Relaxed structures: Zr4S5SeTe2

In Zr4S5SeTe2, one S atom in 15 (site 5 of 5) was replaced by N, As or Br. All runs used one cell of 36 atoms, in which the atoms and the lattice relaxed.

Zr4S5SeTe2 (Pm), relaxed in HSE06+D3(BJ):
{"group": "Pm", "cell": {"a": 8.739, "b": 3.703, "c": 8.788, "beta": 94.12}, "sites": [["S", "1a", 0.0386, 0, 0.717], ["S", "1a", 0.5468, 0, 0.2069], ["S", "1a", 0.9521, 0, 0.2851], ["S", "1b", 0.2063, 0.5, 0.0359], ["S", "1b", 0.2845, 0.5, 0.46], ["Se", "1b", 0.7921, 0.5, 0.9492], ["Te", "1a", 0.4762, 0, 0.8114], ["Te", "1b", 0.7283, 0.5, 0.5611], ["Zr", "1a", 0.0105, 0, 0.0083], ["Zr", "1a", 0.482, 0, 0.4809], ["Zr", "1b", 0.2328, 0.5, 0.7422], ["Zr", "1b", 0.7499, 0.5, 0.2421]]}

N substituting for S (site 5 of 5) in Zr4S5SeTe2 (Pm), 1 in 15, relaxed in r2SCAN+D3(BJ):
36
Lattice="-0.3613 0 9.1036 9.0598 0 0.1523 0 11.1482 0" pbc="T T T"
Zr 0.025 0 0.022
Zr 0.076 3.694 0.011
Zr 0.076 7.454 0.011
S 6.462 0 0.542
S 6.493 3.711 0.541
S 6.493 7.437 0.541
S 0.183 5.574 1.739
S 0.159 1.855 1.753
S 0.159 9.293 1.753
Zr 6.626 1.85 2.232
Zr 6.685 5.574 2.199
Zr 6.626 9.298 2.232
S 4.108 1.825 2.811
S 4.146 5.574 2.756
S 4.108 9.323 2.811
Te 7.126 0 4.415
Te 7.141 3.713 4.402
Te 7.141 7.435 4.402
Zr 4.178 3.716 4.47
Zr 4.178 7.432 4.47
Zr 4.059 0 4.638
S 1.745 3.688 5.057
S 1.745 7.461 5.057
N 2.21 0 5.544
Zr 1.922 1.676 6.719
Te 4.802 1.915 6.702
Te 4.772 5.574 6.655
Te 4.802 9.233 6.702
Zr 1.922 9.472 6.719
Zr 1.894 5.574 6.875
Se 8.348 1.843 7.356
Se 8.336 5.574 7.365
Se 8.348 9.305 7.356
S 2.149 3.699 8.59
S 2.149 7.449 8.59
S 2.132 0 8.684

N substituting for S (site 5 of 5) in Zr4S5SeTe2 (Pm), 1 in 15, relaxed in rVV10:
36
Lattice="-0.4255 0 9.1235 9.0829 0 0.0897 0 11.2539 0" pbc="T T T"
Zr 0.104 3.727 0.039
Zr 0.104 7.527 0.039
Zr 0.057 0 0.052
S 6.469 0 0.473
S 6.498 3.746 0.472
S 6.498 7.508 0.472
S 0.169 1.874 1.794
S 0.188 5.627 1.78
S 0.169 9.38 1.794
Zr 6.676 5.627 2.141
Zr 6.61 1.868 2.177
Zr 6.61 9.386 2.177
S 4.108 5.627 2.696
S 4.069 1.842 2.752
S 4.069 9.412 2.752
Te 7.133 0 4.387
Te 7.141 3.748 4.376
Zr 4.13 3.753 4.425
Zr 4.13 7.501 4.425
Te 7.141 7.506 4.376
Zr 4.018 0 4.598
S 1.684 3.722 5.041
S 1.684 7.532 5.041
N 2.156 0 5.521
Te 4.761 5.627 6.639
Zr 1.879 1.691 6.714
Te 4.788 1.933 6.692
Te 4.788 9.321 6.692
Zr 1.879 9.563 6.714
Zr 1.856 5.627 6.887
Se 8.305 1.861 7.31
Se 8.296 5.627 7.315
Se 8.305 9.393 7.31
S 2.129 3.737 8.618
S 2.129 7.517 8.618
S 2.115 0 8.707

N substituting for S (site 5 of 5) in Zr4S5SeTe2 (Pm), 1 in 15, relaxed in HSE06+D3(BJ):
36
Lattice="-0.5268 0 8.7743 8.7748 0 -0.0292 0 10.9636 0" pbc="T T T"
Zr 0.082 0 0.084
Zr 0.131 3.634 0.078
Zr 0.131 7.33 0.078
S 6.233 0 0.314
S 6.27 3.652 0.316
S 6.27 7.312 0.316
S 0.182 1.822 1.82
S 0.205 5.482 1.807
S 0.182 9.142 1.82
Zr 6.358 1.82 2.007
Zr 6.419 5.482 1.982
Zr 6.358 9.144 2.007
S 3.887 5.482 2.446
S 3.846 1.801 2.497
S 3.846 9.163 2.497
Te 6.829 0 4.171
Zr 3.912 3.656 4.168
Te 6.843 3.651 4.164
Zr 3.912 7.308 4.168
Te 6.843 7.313 4.164
Zr 3.79 0 4.322
S 1.501 3.639 4.775
S 1.501 7.324 4.775
N 1.965 0 5.239
Te 4.55 5.482 6.329
Zr 1.724 1.656 6.425
Te 4.561 1.879 6.368
Te 4.561 9.085 6.368
Zr 1.724 9.308 6.425
Zr 1.723 5.482 6.597
Se 7.905 1.819 6.928
Se 7.912 5.482 6.932
Se 7.905 9.145 6.928
S 2.017 3.628 8.3
S 2.017 7.336 8.3
S 1.995 0 8.378

As substituting for S (site 5 of 5) in Zr4S5SeTe2 (Pm), 1 in 15, relaxed in r2SCAN+D3(BJ):
36
Lattice="-0.44 0 9.0963 9.0328 0 0.0717 0 11.2116 0" pbc="T T T"
Zr 0.049 0 0.055
Zr 0.072 3.731 0.058
Zr 0.072 7.481 0.058
S 6.475 0 0.509
S 6.485 3.738 0.507
S 6.485 7.474 0.507
S 0.2 1.865 1.78
S 0.195 5.606 1.785
S 0.2 9.346 1.78
Zr 6.647 1.868 2.188
Zr 6.661 5.606 2.176
Zr 6.647 9.343 2.188
S 4.125 1.892 2.714
S 4.126 5.606 2.731
S 4.125 9.319 2.714
Zr 4.111 0 4.426
Te 7.121 0 4.367
Zr 4.146 3.736 4.442
Te 7.106 3.738 4.371
Zr 4.146 7.476 4.442
Te 7.106 7.474 4.371
As 1.548 0 4.895
S 1.704 3.771 5.048
S 1.704 7.441 5.048
Te 4.695 1.855 6.616
Te 4.723 5.606 6.635
Te 4.695 9.356 6.616
Zr 1.81 1.844 6.795
Zr 1.81 9.368 6.795
Zr 1.85 5.606 6.862
Se 8.218 1.874 7.324
Se 8.259 5.606 7.324
Se 8.218 9.338 7.324
S 2.069 0 8.595
S 2.087 3.731 8.613
S 2.087 7.48 8.613

As substituting for S (site 5 of 5) in Zr4S5SeTe2 (Pm), 1 in 15, relaxed in rVV10:
36
Lattice="-0.4875 0 9.1213 9.0793 0 0.0269 0 11.3139 0" pbc="T T T"
Zr 0.071 0 0.078
Zr 0.097 3.764 0.081
Zr 0.097 7.55 0.081
S 6.51 3.772 0.449
S 6.51 7.542 0.449
S 6.5 0 0.45
S 0.203 1.882 1.817
S 0.198 5.657 1.822
S 0.203 9.432 1.817
Zr 6.652 1.886 2.144
Zr 6.672 5.657 2.131
Zr 6.652 9.428 2.144
S 4.107 1.909 2.669
S 4.11 5.657 2.686
S 4.107 9.405 2.669
Zr 4.09 0 4.399
Te 7.143 0 4.355
Zr 4.123 3.77 4.413
Te 7.129 3.772 4.358
Zr 4.123 7.544 4.413
Te 7.129 7.542 4.358
As 1.497 0 4.878
S 1.668 3.804 5.043
S 1.668 7.51 5.043
Te 4.707 1.871 6.621
Te 4.735 5.657 6.639
Te 4.707 9.443 6.621
Zr 1.795 1.861 6.812
Zr 1.795 9.453 6.812
Zr 1.832 5.657 6.879
Se 8.219 1.892 7.294
Se 8.259 5.657 7.293
Se 8.219 9.422 7.294
S 2.065 0 8.633
S 2.085 3.766 8.651
S 2.085 7.548 8.651

As substituting for S (site 5 of 5) in Zr4S5SeTe2 (Pm), 1 in 15, relaxed in HSE06+D3(BJ):
36
Lattice="-0.5817 0 8.7949 8.7452 0 -0.0853 0 11.0156 0" pbc="T T T"
Zr 0.088 0 0.101
Zr 0.109 3.665 0.1
Zr 0.109 7.35 0.1
S 6.233 0 0.295
S 6.241 3.671 0.293
S 6.241 7.345 0.293
S 0.213 1.834 1.825
S 0.206 5.508 1.828
S 0.213 9.182 1.825
Zr 6.372 1.835 1.981
Zr 6.385 5.508 1.968
Zr 6.372 9.18 1.981
S 3.863 1.854 2.446
S 3.863 9.162 2.446
S 3.861 5.508 2.457
Te 6.855 0 4.14
Te 6.82 3.674 4.142
Te 6.82 7.342 4.142
Zr 3.867 0 4.173
Zr 3.894 3.669 4.174
Zr 3.894 7.347 4.174
As 1.322 0 4.662
S 1.479 3.7 4.807
S 1.479 7.316 4.807
Te 4.498 1.824 6.324
Te 4.514 5.508 6.339
Te 4.498 9.192 6.324
Zr 1.668 1.816 6.564
Zr 1.694 5.508 6.604
Zr 1.668 9.2 6.564
Se 7.811 1.838 6.916
Se 7.845 5.508 6.919
Se 7.811 9.177 6.916
S 1.955 0 8.356
S 1.97 3.667 8.361
S 1.97 7.348 8.361

Br substituting for S (site 5 of 5) in Zr4S5SeTe2 (Pm), 1 in 15, relaxed in r2SCAN+D3(BJ):
36
Lattice="-0.3617 0 9.0352 9.1452 0 0.158 0 11.3059 0" pbc="T T T"
Zr 9.134 0 0.16
Zr 9.086 3.792 0.179
Zr 9.086 7.514 0.179
S 6.567 0 0.532
S 6.537 3.776 0.535
S 6.537 7.53 0.535
S 0.168 1.888 1.711
S 0.171 5.653 1.723
S 0.168 9.418 1.711
Zr 6.741 1.897 2.212
Zr 6.741 9.409 2.212
Zr 6.709 5.653 2.264
S 4.221 1.881 2.789
S 4.203 5.653 2.796
S 4.221 9.425 2.789
Te 7.277 0 4.358
Te 7.241 3.768 4.372
Te 7.241 7.538 4.372
Zr 4.472 0 4.467
Zr 4.315 3.764 4.517
Zr 4.315 7.542 4.517
Br 1.7 0 4.857
S 1.81 3.754 5.05
S 1.81 7.552 5.05
Te 4.794 1.865 6.674
Te 4.792 5.653 6.687
Te 4.794 9.441 6.674
Zr 1.924 5.653 6.768
Zr 1.941 2.007 6.933
Zr 1.941 9.299 6.933
Se 8.449 1.893 7.279
Se 8.416 5.653 7.282
Se 8.449 9.413 7.279
S 2.134 0 8.534
S 2.128 3.807 8.615
S 2.128 7.499 8.615

Br substituting for S (site 5 of 5) in Zr4S5SeTe2 (Pm), 1 in 15, relaxed in rVV10:
36
Lattice="-0.4265 0 9.0514 9.1728 0 0.0939 0 11.4096 0" pbc="T T T"
Zr 0.013 0 0.029
Zr 9.136 3.831 0.147
Zr 9.136 7.578 0.147
S 6.579 0 0.458
S 6.549 3.812 0.462
S 6.549 7.597 0.462
S 0.175 1.905 1.753
S 0.183 5.705 1.768
S 0.175 9.504 1.753
Zr 6.734 1.915 2.15
Zr 6.693 5.705 2.21
Zr 6.734 9.495 2.15
S 4.187 1.902 2.72
S 4.167 5.705 2.731
S 4.187 9.507 2.72
Te 7.277 0 4.33
Te 7.243 3.804 4.345
Te 7.243 7.606 4.345
Zr 4.439 0 4.409
Zr 4.269 3.796 4.469
Zr 4.269 7.614 4.469
Br 1.646 0 4.831
S 1.752 3.789 5.032
S 1.752 7.621 5.032
Te 4.785 1.881 6.653
Te 4.783 5.705 6.672
Te 4.785 9.529 6.653
Zr 1.887 5.705 6.764
Zr 1.903 2.03 6.947
Zr 1.903 9.379 6.947
Se 8.412 1.909 7.225
Se 8.376 5.705 7.231
Se 8.412 9.5 7.225
S 2.115 0 8.559
S 2.108 3.843 8.644
S 2.108 7.566 8.644

Br substituting for S (site 5 of 5) in Zr4S5SeTe2 (Pm), 1 in 15, relaxed in HSE06+D3(BJ):
36
Lattice="-0.506 0 8.7141 8.8538 0 -0.0052 0 11.1169 0" pbc="T T T"
Zr 0.037 0 0.059
Zr -0.005 3.73 0.076
Zr -0.005 7.387 0.076
S 6.332 0 0.317
S 6.303 3.713 0.318
S 6.303 7.404 0.318
S 0.191 1.858 1.767
S 0.2 5.558 1.781
S 0.191 9.259 1.767
Zr 6.466 1.866 2.003
Zr 6.436 5.558 2.05
Zr 6.466 9.251 2.003
S 3.949 1.849 2.493
S 3.936 5.558 2.498
S 3.949 9.268 2.493
Te 6.975 0 4.128
Te 6.949 3.706 4.139
Te 6.949 7.411 4.139
Zr 4.199 0 4.182
Zr 4.048 3.701 4.227
Zr 4.048 7.416 4.227
Br 1.489 0 4.615
S 1.574 3.685 4.784
S 1.574 7.432 4.784
Te 4.589 1.838 6.36
Te 4.58 5.558 6.368
Te 4.589 9.279 6.36
Zr 1.759 5.558 6.5
Zr 1.786 1.966 6.661
Zr 1.786 9.151 6.661
Se 8.03 1.858 6.86
Se 7.991 5.558 6.864
Se 8.03 9.259 6.86
S 2.022 0 8.275
S 2.013 3.746 8.342
S 2.013 7.37 8.342
